Relaxed structures: CaPtIn5

In CaPtIn5, one Pt atom in 4 was replaced by Fe, Co or Zn. All runs used one cell of 28 atoms, in which the atoms and the lattice relaxed.

CaPtIn5 (P4/mmm), relaxed in r2SCAN:
{"group": "P4/mmm", "cell": {"a": 4.703, "c": 7.516}, "sites": [["Ca", "1a", 0, 0, 0], ["In", "1c", 0.5, 0.5, 0], ["In", "4i", 0, 0.5, 0.2977], ["Pt", "1b", 0, 0, 0.5]]}

CaPtIn5 (P4/mmm), relaxed in PBEsol:
{"group": "P4/mmm", "cell": {"a": 4.667, "c": 7.45}, "sites": [["Ca", "1a", 0, 0, 0], ["In", "1c", 0.5, 0.5, 0], ["In", "4i", 0, 0.5, 0.2964], ["Pt", "1b", 0, 0, 0.5]]}

CaPtIn5 (P4/mmm), relaxed in r2SCAN+rVV10:
{"group": "P4/mmm", "cell": {"a": 4.675, "c": 7.472}, "sites": [["Ca", "1a", 0, 0, 0], ["In", "1c", 0.5, 0.5, 0], ["In", "4i", 0, 0.5, 0.2972], ["Pt", "1b", 0, 0, 0.5]]}

CaPtIn5 (P4/mmm), relaxed in HSEsol:
{"group": "P4/mmm", "cell": {"a": 4.654, "c": 7.424}, "sites": [["Ca", "1a", 0, 0, 0], ["In", "1c", 0.5, 0.5, 0], ["In", "4i", 0, 0.5, 0.2975], ["Pt", "1b", 0, 0, 0.5]]}

CaPtIn5 (P4/mmm), relaxed in HSE06:
{"group": "P4/mmm", "cell": {"a": 4.712, "c": 7.525}, "sites": [["Ca", "1a", 0, 0, 0], ["In", "1c", 0.5, 0.5, 0], ["In", "4i", 0, 0.5, 0.2984], ["Pt", "1b", 0, 0, 0.5]]}

Fe substituting for Pt in CaPtIn5 (P4/mmm), 1 in 4, spin-polarized, relaxed in r2SCAN:
{"group": "I4/mmm", "cell": {"a": 9.386, "c": 15.054}, "sites": [["Ca", "4d", 0, 0.5, 0.25], ["Ca", "4e", 0, 0, 0.252], ["Fe", "2a", 0, 0, 0], ["In", "8f", 0.25, 0.25, 0.25], ["In", "16n", 0, 0.2465, 0.0996], ["In", "16n", 0, 0.2512, 0.399], ["Pt", "2b", 0, 0, 0.5], ["Pt", "4c", 0, 0.5, 0]]}

Fe substituting for Pt in CaPtIn5 (P4/mmm), 1 in 4, spin-polarized, relaxed in PBEsol:
{"group": "I4/mmm", "cell": {"a": 9.28, "c": 14.92}, "sites": [["Ca", "4d", 0, 0.5, 0.25], ["Ca", "4e", 0, 0, 0.2524], ["Fe", "2a", 0, 0, 0], ["In", "8f", 0.25, 0.25, 0.25], ["In", "16n", 0, 0.2428, 0.099], ["In", "16n", 0, 0.2517, 0.3983], ["Pt", "2b", 0, 0, 0.5], ["Pt", "4c", 0, 0.5, 0]]}

Fe substituting for Pt in CaPtIn5 (P4/mmm), 1 in 4, spin-polarized, relaxed in r2SCAN+rVV10:
{"group": "I4/mmm", "cell": {"a": 9.329, "c": 14.966}, "sites": [["Ca", "4d", 0, 0.5, 0.25], ["Ca", "4e", 0, 0, 0.252], ["Fe", "2a", 0, 0, 0], ["In", "8f", 0.25, 0.25, 0.25], ["In", "16n", 0, 0.2462, 0.0998], ["In", "16n", 0, 0.2512, 0.3987], ["Pt", "2b", 0, 0, 0.5], ["Pt", "4c", 0, 0.5, 0]]}

Fe substituting for Pt in CaPtIn5 (P4/mmm), 1 in 4, spin-polarized, relaxed in HSEsol:
{"group": "I4/mmm", "cell": {"a": 9.295, "c": 14.884}, "sites": [["Ca", "4d", 0, 0.5, 0.25], ["Ca", "4e", 0, 0, 0.2516], ["Fe", "2a", 0, 0, 0], ["In", "8f", 0.25, 0.25, 0.25], ["In", "16n", 0, 0.2474, 0.1], ["In", "16n", 0, 0.251, 0.3989], ["Pt", "2b", 0, 0, 0.5], ["Pt", "4c", 0, 0.5, 0]]}

Fe substituting for Pt in CaPtIn5 (P4/mmm), 1 in 4, spin-polarized, relaxed in HSE06:
{"group": "I4/mmm", "cell": {"a": 9.415, "c": 15.094}, "sites": [["Ca", "4d", 0, 0.5, 0.25], ["Ca", "4e", 0, 0, 0.2514], ["Fe", "2a", 0, 0, 0], ["In", "8f", 0.25, 0.25, 0.25], ["In", "16n", 0, 0.2482, 0.0998], ["In", "16n", 0, 0.2509, 0.3994], ["Pt", "2b", 0, 0, 0.5], ["Pt", "4c", 0, 0.5, 0]]}

Co substituting for Pt in CaPtIn5 (P4/mmm), 1 in 4, relaxed in r2SCAN:
{"group": "I4/mmm", "cell": {"a": 9.341, "c": 15.017}, "sites": [["Ca", "4d", 0, 0.5, 0.25], ["Ca", "4e", 0, 0, 0.2519], ["Co", "2a", 0, 0, 0], ["In", "8f", 0.25, 0.25, 0.25], ["In", "16n", 0, 0.2422, 0.0982], ["In", "16n", 0, 0.2515, 0.3989], ["Pt", "2b", 0, 0, 0.5], ["Pt", "4c", 0, 0.5, 0]]}

Co substituting for Pt in CaPtIn5 (P4/mmm), 1 in 4, relaxed in PBEsol:
{"group": "I4/mmm", "cell": {"a": 9.264, "c": 14.904}, "sites": [["Ca", "4d", 0, 0.5, 0.25], ["Ca", "4e", 0, 0, 0.2519], ["Co", "2a", 0, 0, 0], ["In", "8f", 0.25, 0.25, 0.25], ["In", "16n", 0, 0.2422, 0.0987], ["In", "16n", 0, 0.2514, 0.3983], ["Pt", "2b", 0, 0, 0.5], ["Pt", "4c", 0, 0.5, 0]]}

Co substituting for Pt in CaPtIn5 (P4/mmm), 1 in 4, relaxed in r2SCAN+rVV10:
{"group": "I4/mmm", "cell": {"a": 9.287, "c": 14.918}, "sites": [["Ca", "4d", 0, 0.5, 0.25], ["Ca", "4e", 0, 0, 0.2518], ["Co", "2a", 0, 0, 0], ["In", "8f", 0.25, 0.25, 0.25], ["In", "16n", 0, 0.2422, 0.0985], ["In", "16n", 0, 0.2514, 0.3985], ["Pt", "2b", 0, 0, 0.5], ["Pt", "4c", 0, 0.5, 0]]}

Co substituting for Pt in CaPtIn5 (P4/mmm), 1 in 4, relaxed in HSEsol:
{"group": "I4/mmm", "cell": {"a": 9.238, "c": 14.786}, "sites": [["Ca", "4d", 0, 0.5, 0.25], ["Ca", "4e", 0, 0, 0.2522], ["Co", "2a", 0, 0, 0], ["In", "8f", 0.25, 0.25, 0.25], ["In", "16n", 0, 0.2417, 0.0984], ["In", "16n", 0, 0.2515, 0.3986], ["Pt", "2b", 0, 0, 0.5], ["Pt", "4c", 0, 0.5, 0]]}

Co substituting for Pt in CaPtIn5 (P4/mmm), 1 in 4, relaxed in HSE06:
{"group": "I4/mmm", "cell": {"a": 9.355, "c": 15.013}, "sites": [["Ca", "4d", 0, 0.5, 0.25], ["Ca", "4e", 0, 0, 0.2523], ["Co", "2a", 0, 0, 0], ["In", "8f", 0.25, 0.25, 0.25], ["In", "16n", 0, 0.242, 0.098], ["In", "16n", 0, 0.2516, 0.3992], ["Pt", "2b", 0, 0, 0.5], ["Pt", "4c", 0, 0.5, 0]]}

Zn substituting for Pt in CaPtIn5 (P4/mmm), 1 in 4, relaxed in r2SCAN:
{"group": "I4/mmm", "cell": {"a": 9.442, "c": 15.08}, "sites": [["Ca", "4d", 0, 0.5, 0.25], ["Ca", "4e", 0, 0, 0.2481], ["In", "8f", 0.25, 0.25, 0.25], ["In", "16n", 0, 0.249, 0.3988], ["In", "16n", 0, 0.2523, 0.1014], ["Pt", "2b", 0, 0, 0.5], ["Pt", "4c", 0, 0.5, 0], ["Zn", "2a", 0, 0, 0]]}

Zn substituting for Pt in CaPtIn5 (P4/mmm), 1 in 4, relaxed in PBEsol:
{"group": "I4/mmm", "cell": {"a": 9.369, "c": 14.94}, "sites": [["Ca", "4d", 0, 0.5, 0.25], ["Ca", "4e", 0, 0, 0.2484], ["In", "8f", 0.25, 0.25, 0.25], ["In", "16n", 0, 0.2492, 0.3982], ["In", "16n", 0, 0.2518, 0.1019], ["Pt", "2b", 0, 0, 0.5], ["Pt", "4c", 0, 0.5, 0], ["Zn", "2a", 0, 0, 0]]}

Zn substituting for Pt in CaPtIn5 (P4/mmm), 1 in 4, relaxed in r2SCAN+rVV10:
{"group": "I4/mmm", "cell": {"a": 9.384, "c": 14.985}, "sites": [["Ca", "4d", 0, 0.5, 0.25], ["Ca", "4e", 0, 0, 0.2483], ["In", "8f", 0.25, 0.25, 0.25], ["In", "16n", 0, 0.2491, 0.3984], ["In", "16n", 0, 0.2519, 0.1016], ["Pt", "2b", 0, 0, 0.5], ["Pt", "4c", 0, 0.5, 0], ["Zn", "2a", 0, 0, 0]]}

Zn substituting for Pt in CaPtIn5 (P4/mmm), 1 in 4, relaxed in HSEsol:
{"group": "I4/mmm", "cell": {"a": 9.345, "c": 14.905}, "sites": [["Ca", "4d", 0, 0.5, 0.25], ["Ca", "4e", 0, 0, 0.2482], ["In", "8f", 0.25, 0.25, 0.25], ["In", "16n", 0, 0.249, 0.3987], ["In", "16n", 0, 0.2525, 0.1017], ["Pt", "2b", 0, 0, 0.5], ["Pt", "4c", 0, 0.5, 0], ["Zn", "2a", 0, 0, 0]]}

Zn substituting for Pt in CaPtIn5 (P4/mmm), 1 in 4, relaxed in HSE06:
{"group": "I4/mmm", "cell": {"a": 9.469, "c": 15.123}, "sites": [["Ca", "4d", 0, 0.5, 0.25], ["Ca", "4e", 0, 0, 0.2477], ["In", "8f", 0.25, 0.25, 0.25], ["In", "16n", 0, 0.2488, 0.3992], ["In", "16n", 0, 0.2533, 0.1013], ["Pt", "2b", 0, 0, 0.5], ["Pt", "4c", 0, 0.5, 0], ["Zn", "2a", 0, 0, 0]]}
